Relaxed structures: Fe4S2TeSe

In Fe4S2TeSe, every Fe atom was replaced by Mn or Cu. Each began in the structure of Fe4S2TeSe, and the atoms and the lattice relaxed within its symmetry.

Fe4S2TeSe (P-6m2), unstable to distortion according to a learned potential, relaxed in PBEsol (Quantum ESPRESSO) (doubtful):
{"group": "P-6m2", "cell": {"a": 3.385, "c": 10.88}, "sites": [["Fe", "2i", "2/3", "1/3", 0.1592], ["Fe", "2i", "2/3", "1/3", 0.3778], ["S", "2h", "1/3", "2/3", 0.2604], ["Se", "1b", 0, 0, 0.5], ["Te", "1a", 0, 0, 0]]}
